Relaxed structures: C5Si7

Hydrostatic pressure was applied to C5Si7. The atoms and the lattice relaxed at each pressure.

C5Si7 (P3m1), at 1.5 GPa, relaxed in PBEsol (GPAW):
{"group": "P3m1", "cell": {"a": 3.118, "c": 16.543}, "sites": [["C", "1a", 0, 0, 0.0171], ["C", "1a", 0, 0, 0.4755], ["C", "1a", 0, 0, 0.6979], ["C", "1a", 0, 0, 0.7959], ["C", "1c", "2/3", "1/3", 0.3242], ["Si", "1a", 0, 0, 0.1306], ["Si", "1a", 0, 0, 0.3614], ["Si", "1c", "2/3", "1/3", 0.2104], ["Si", "1c", "2/3", "1/3", 0.5141], ["Si", "1c", "2/3", "1/3", 0.6573], ["Si", "1c", "2/3", "1/3", 0.8364], ["Si", "1c", "2/3", "1/3", 0.9792]]}

C5Si7 (P3m1), at 3 GPa, relaxed in PBEsol (GPAW):
{"group": "P3m1", "cell": {"a": 3.109, "c": 16.508}, "sites": [["C", "1a", 0, 0, 0.0169], ["C", "1a", 0, 0, 0.4756], ["C", "1a", 0, 0, 0.6979], ["C", "1a", 0, 0, 0.7959], ["C", "1c", "2/3", "1/3", 0.3243], ["Si", "1a", 0, 0, 0.1304], ["Si", "1a", 0, 0, 0.3615], ["Si", "1c", "2/3", "1/3", 0.2105], ["Si", "1c", "2/3", "1/3", 0.5142], ["Si", "1c", "2/3", "1/3", 0.6573], ["Si", "1c", "2/3", "1/3", 0.8364], ["Si", "1c", "2/3", "1/3", 0.9791]]}

C5Si7 (P3m1), at 4.5 GPa, relaxed in PBEsol (GPAW) (doubtful):
{"group": "P3m1", "cell": {"a": 3.085, "c": 16.573}, "sites": [["C", "1a", 0, 0, 0.0154], ["C", "1a", 0, 0, 0.4766], ["C", "1a", 0, 0, 0.6977], ["C", "1a", 0, 0, 0.795], ["C", "1c", "2/3", "1/3", 0.3258], ["Si", "1a", 0, 0, 0.1284], ["Si", "1a", 0, 0, 0.3632], ["Si", "1c", "2/3", "1/3", 0.2126], ["Si", "1c", "2/3", "1/3", 0.5151], ["Si", "1c", "2/3", "1/3", 0.6572], ["Si", "1c", "2/3", "1/3", 0.8356], ["Si", "1c", "2/3", "1/3", 0.9774]]}

C5Si7 (P3m1), at 6 GPa, relaxed in PBEsol (GPAW) (doubtful: the k-mesh, or the interpolation on it, may be too coarse):
{"group": "P3m1", "cell": {"a": 3.073, "c": 16.564}, "sites": [["C", "1a", 0, 0, 0.015], ["C", "1a", 0, 0, 0.4768], ["C", "1a", 0, 0, 0.6977], ["C", "1a", 0, 0, 0.7948], ["C", "1c", "2/3", "1/3", 0.3262], ["Si", "1a", 0, 0, 0.1278], ["Si", "1a", 0, 0, 0.3636], ["Si", "1c", "2/3", "1/3", 0.2131], ["Si", "1c", "2/3", "1/3", 0.5154], ["Si", "1c", "2/3", "1/3", 0.6572], ["Si", "1c", "2/3", "1/3", 0.8354], ["Si", "1c", "2/3", "1/3", 0.9769]]}
